Relaxed structures: TaV2Ga

In TaV2Ga, one Ga atom in 8 was replaced by Si or Pb. All runs used one cell of 32 atoms, in which the atoms and the lattice relaxed.

TaV2Ga (P4/mmm), relaxed in r2SCAN+rVV10:
{"group": "P4/mmm", "cell": {"a": 3.195, "c": 5.728}, "sites": [["Ga", "1b", 0, 0, 0.5], ["Ta", "1a", 0, 0, 0], ["V", "2h", 0.5, 0.5, 0.2596]]}

Si substituting for Ga in TaV2Ga (P4/mmm), 1 in 8, relaxed in r2SCAN:
{"group": "I4/mmm", "cell": {"a": 9.066, "c": 11.422}, "sites": [["Ga", "2b", 0, 0, 0.5], ["Ga", "4c", 0, 0.5, 0], ["Ga", "8h", 0.248, 0.248, 0.5], ["Si", "2a", 0, 0, 0], ["Ta", "4d", 0, 0.5, 0.25], ["Ta", "4e", 0, 0, 0.2471], ["Ta", "8f", 0.25, 0.25, 0.25], ["V", "16n", 0, 0.2482, 0.1165], ["V", "16n", 0, 0.25, 0.3801]]}

Si substituting for Ga in TaV2Ga (P4/mmm), 1 in 8, relaxed in PBEsol:
{"group": "I4/mmm", "cell": {"a": 9.016, "c": 11.343}, "sites": [["Ga", "2b", 0, 0, 0.5], ["Ga", "4c", 0, 0.5, 0], ["Ga", "8h", 0.248, 0.248, 0.5], ["Si", "2a", 0, 0, 0], ["Ta", "4d", 0, 0.5, 0.25], ["Ta", "4e", 0, 0, 0.2473], ["Ta", "8f", 0.25, 0.25, 0.25], ["V", "16n", 0, 0.2483, 0.117], ["V", "16n", 0, 0.25, 0.3797]]}

Si substituting for Ga in TaV2Ga (P4/mmm), 1 in 8, relaxed in HSE06:
{"group": "I4/mmm", "cell": {"a": 9.048, "c": 11.376}, "sites": [["Ga", "2b", 0, 0, 0.5], ["Ga", "4c", 0, 0.5, 0], ["Ga", "8h", 0.2479, 0.2479, 0.5], ["Si", "2a", 0, 0, 0], ["Ta", "4d", 0, 0.5, 0.25], ["Ta", "4e", 0, 0, 0.2469], ["Ta", "8f", 0.25, 0.25, 0.25], ["V", "16n", 0, 0.2483, 0.1154], ["V", "16n", 0, 0.2503, 0.3807]]}

Pb substituting for Ga in TaV2Ga (P4/mmm), 1 in 8, relaxed in r2SCAN:
{"group": "I4/mmm", "cell": {"a": 9.112, "c": 11.586}, "sites": [["Ga", "2b", 0, 0, 0.5], ["Ga", "4c", 0, 0.5, 0], ["Ga", "8h", 0.2495, 0.2495, 0.5], ["Pb", "2a", 0, 0, 0], ["Ta", "4d", 0, 0.5, 0.25], ["Ta", "4e", 0, 0, 0.2543], ["Ta", "8f", 0.25, 0.25, 0.25], ["V", "16n", 0, 0.2503, 0.3793], ["V", "16n", 0, 0.2558, 0.1249]]}

Pb substituting for Ga in TaV2Ga (P4/mmm), 1 in 8, relaxed in PBEsol:
{"group": "I4/mmm", "cell": {"a": 9.06, "c": 11.501}, "sites": [["Ga", "2b", 0, 0, 0.5], ["Ga", "4c", 0, 0.5, 0], ["Ga", "8h", 0.2497, 0.2497, 0.5], ["Pb", "2a", 0, 0, 0], ["Ta", "4d", 0, 0.5, 0.25], ["Ta", "4e", 0, 0, 0.2546], ["Ta", "8f", 0.25, 0.25, 0.25], ["V", "16n", 0, 0.2503, 0.3791], ["V", "16n", 0, 0.2557, 0.1255]]}

Pb substituting for Ga in TaV2Ga (P4/mmm), 1 in 8, relaxed in r2SCAN+rVV10:
{"group": "I4/mmm", "cell": {"a": 9.087, "c": 11.546}, "sites": [["Ga", "2b", 0, 0, 0.5], ["Ga", "4c", 0, 0.5, 0], ["Ga", "8h", 0.2496, 0.2496, 0.5], ["Pb", "2a", 0, 0, 0], ["Ta", "4d", 0, 0.5, 0.25], ["Ta", "4e", 0, 0, 0.2543], ["Ta", "8f", 0.25, 0.25, 0.25], ["V", "16n", 0, 0.2503, 0.3795], ["V", "16n", 0, 0.2557, 0.1247]]}

Pb substituting for Ga in TaV2Ga (P4/mmm), 1 in 8, relaxed in HSE06:
{"group": "I4/mmm", "cell": {"a": 9.087, "c": 11.564}, "sites": [["Ga", "2b", 0, 0, 0.5], ["Ga", "4c", 0, 0.5, 0], ["Ga", "8h", 0.2495, 0.2495, 0.5], ["Pb", "2a", 0, 0, 0], ["Ta", "4d", 0, 0.5, 0.25], ["Ta", "4e", 0, 0, 0.254], ["Ta", "8f", 0.25, 0.25, 0.25], ["V", "16n", 0, 0.2501, 0.3784], ["V", "16n", 0, 0.2553, 0.1254]]}
